PbHfO2S (P4mm)

This crystal was modelled from PbTiO2S (P4mm; itself made from PbTiO3 by substitution) by replacing Ti by Hf.

Method
PBE: plane-wave DFT (GPAW), gave the structure
HSE06: hybrid DFT (VASP), at the PBE geometry
MACE-MPA-0: machine-learned potential, relaxed for itself
r2SCAN: meta-GGA DFT (VASP), relaxed for itself

Computing times, on virtual CPUs of a shared server
Method | k-points | One run
PBE (GPAW) | 6×6×4 | 79 s on 2 CPUs
r2SCAN (VASP) | 6×6×4 | not given
HSE06 (VASP) | 4×4×2 | not given
MACE-MPA-0 | n/a | under 1 s on 1 CPU
One run is the wall time to compute the 5-atom cell from scratch, at fixed geometry with those k-points, plus any analysis of its bands, orbitals and charges, which differs between methods.

Spin-orbit coupling is left out of the properties listed below, though the crystal holds Pb. The formation energy's elemental references include the S8 molecule.

Structure
The crystal is tetragonal (P4mm). Its primitive cell in extended XYZ format, in Å:
5
Lattice="4.0213 0 0 0 4.0213 0 0 0 5.7992" pbc="T T T"
O 0 2.011 2.762
O 2.011 0 2.762
S 2.011 2.011 5.726
Hf 2.011 2.011 3.287
Pb 0 0 1.066

Hf has 4 O at 2.08 and 1 S at 2.44 Å; Pb has 4 O at 2.63 and 4 S at 3.06 Å.

Stability
At 0 K, PBE finds no imaginary vibration at the zone centre.

Properties
Property | Method and value
Band gap (eV) | PBE gives 2.23, HSE06 gives 3.09, r2SCAN gives 2.57
Formation energy (eV/atom) | PBE gives −2.079, MACE-MPA-0 gives −2.239
Volume per atom (Å³) | PBE gives 18.76, MACE-MPA-0 gives 18.47, r2SCAN gives 18.20
Bulk modulus (GPa) | PBE gives 85, MACE-MPA-0 gives 88
Harmonic-mean electron mass (m_e) | PBE gives 0.461, r2SCAN gives 0.461
Harmonic-mean hole mass (m_e) | PBE gives 0.54, r2SCAN gives 0.53
Shear modulus (GPa) | PBE gives 35, MACE-MPA-0 gives 30

In PBE the gap is indirect; the valence edge is mainly S p, Pb s and O p.